Computed properties of BaSnN (P42/mmc)

This crystal was derived from BaPtN (P42/mmc) by replacing Pt by Sn.

We optimised the atoms and lattice with plane-wave r2SCAN in our DFT code, keeping the symmetry. For comparison we relaxed it with PBEsol (our DFT code) and the machine-learned potential MACE-MPA-0.

Computing times, on virtual CPUs of a shared AMD EPYC server
Method | k-points | One run
r2SCAN (our DFT code) | 9×9×4 | 48 s on 1 CPU
r2SCAN (VASP) | 9×9×4 | not given
PBEsol (our DFT code) | 9×9×4 | 27 s on 1 CPU
r2SCAN+SOC (our DFT code) | 9×9×4 | 1.8 min on 4 CPUs
MS-B86bl (VASP) | 9×9×4 | not given
HSE06 (our DFT code) | 7×7×3 | 42 s on 2 CPUs
MACE-MPA-0 | n/a | under 1 s on 1 CPU
One run is the wall time to compute the 6-atom cell from scratch, at fixed geometry with those k-points, plus any analysis of its bands, orbitals and charges, which differs between methods.

The cell's proportions changed by 25% as it relaxed. A machine-learned potential finds that this structure, once disturbed, distorts and gains at least 93 meV per atom. The density of states is a broadened average over interpolated bands, and can be 20% or more from the value at the Fermi level itself.

Property | r2SCAN | PBEsol | MACE-MPA-0
Formation energy (eV/atom) | −0.276 | −0.288 | −0.219
Volume per atom (Å³) | 24.81 | 23.83 | 24.47
Bulk modulus (GPa) | n/a | 56 | 40
Density of states at E_F (states/eV per atom) | 0.51 | 0.53 | n/a
Shear modulus (GPa) | n/a | 35 | 24
Debye temperature from elasticity (K) | n/a | 271 | 224

It has no band gap in r2SCAN, and the states at the Fermi level are mainly Sn p and N p. It has none in HSE06 either.

At 0 K, PBEsol finds it unstable, with imaginary vibration at the zone centre (down to 61i cm⁻¹).

The crystal is tetragonal, P42/mmc (No. 131), with a = 4.362 Å, c = 7.822 Å. Its sites are N 2c (0, 1/2, 0); Ba 2e (0, 0, 1/4); Sn 2b (1/2, 1/2, 0).